Relaxed structures: CoWF6

In CoWF6, every W atom was replaced by Cr, Mo or Sn. Each began in the structure of CoWF6, and the atoms and the lattice relaxed within its symmetry.

CoWF6 (R-3), spin-polarized, relaxed in LDA (SIESTA) (doubtful: it relaxed to a cell whose proportions differ from the given one's by over 8%):
{"group": "R-3", "cell": {"a": 4.762, "c": 13.756}, "sites": [["Co", "3a", 0, 0, 0], ["F", "18f", 0.0035, 0.3293, 0.4169], ["W", "3b", 0, 0, 0.5]]}

CoCrF6 (R-3), spin-polarized, not the ground state, relaxed in PBEsol (our DFT code) (doubtful):
{"group": "R-3", "cell": {"a": 5.022, "c": 13.163}, "sites": [["Co", "3a", 0, 0, 0], ["Cr", "3b", 0, 0, 0.5], ["F", "18f", 0.0094, 0.6184, 0.248]]}

CoCrF6 (R-3), spin-polarized, not the ground state, relaxed in r2SCAN (our DFT code):
{"group": "R-3", "cell": {"a": 4.97, "c": 13.224}, "sites": [["Co", "3a", 0, 0, 0], ["Cr", "3b", 0, 0, 0.5], ["F", "18f", 0.0067, 0.3808, 0.2487]]}

CoMoF6 (R-3), spin-polarized, not the ground state, relaxed in r2SCAN (our DFT code):
{"group": "R-3", "cell": {"a": 5.116, "c": 14.049}, "sites": [["Co", "3a", 0, 0, 0], ["F", "18f", 0.0071, 0.3799, 0.25], ["Mo", "3b", 0, 0, 0.5]]}

CoMoF6 (R-3), spin-polarized, not the ground state, relaxed in HSE06 (our DFT code):
{"group": "R-3", "cell": {"a": 5.406, "c": 13.901}, "sites": [["Co", "3a", 0, 0, 0], ["F", "18f", 0.0119, 0.4219, 0.2499], ["Mo", "3b", 0, 0, 0.5]]}

CoMoF6 (R-3), spin-polarized, not the ground state, relaxed in LDA (SIESTA) (doubtful):
{"group": "R-3", "cell": {"a": 4.755, "c": 13.706}, "sites": [["Co", "3a", 0, 0, 0], ["F", "18f", 0.0001, 0.3292, 0.5835], ["Mo", "3b", 0, 0, 0.5]]}

CoSnF6 (R-3), spin-polarized, relaxed in LDA (SIESTA) (doubtful: it relaxed to a cell whose proportions differ from the given one's by over 8%):
{"group": "R-3", "cell": {"a": 4.811, "c": 13.822}, "sites": [["Co", "3a", 0, 0, 0], ["F", "18f", 0.003, 0.6623, 0.4161], ["Sn", "3b", 0, 0, 0.5]]}

CoCrF6 (R-3), held on the lattice of CoWF6, spin-polarized, relaxed in PBEsol (our DFT code):
{"group": "R-3", "cell": {"a": 5.219, "c": 13.909}, "sites": [["Co", "3a", 0, 0, 0], ["Cr", "3b", 0, 0, 0.5], ["F", "18f", 0.0071, 0.4488, 0.2468]]}

CoCrF6 (R-3), held on the lattice of CoWF6, spin-polarized, relaxed in r2SCAN (our DFT code):
{"group": "R-3", "cell": {"a": 5.081, "c": 14.032}, "sites": [["Co", "3a", 0, 0, 0], ["Cr", "3b", 0, 0, 0.5], ["F", "18f", 0.0065, 0.4157, 0.2475]]}

CoCrF6 (R-3), held on the lattice of CoWF6, spin-polarized, relaxed in HSE06 (our DFT code):
{"group": "R-3", "cell": {"a": 5.303, "c": 14.034}, "sites": [["Co", "3a", 0, 0, 0], ["Cr", "3b", 0, 0, 0.5], ["F", "18f", 0.0182, 0.5597, 0.2436]]}

CoCrF6 (R-3), held on the lattice of CoWF6, spin-polarized, relaxed in LDA (SIESTA) (doubtful: it relaxed to a cell whose proportions differ from the given one's by over 8%):
{"group": "R-3", "cell": {"a": 4.759, "c": 13.761}, "sites": [["Co", "3a", 0, 0, 0], ["Cr", "3b", 0, 0, 0.5], ["F", "18f", 0.0087, 0.3678, 0.2469]]}
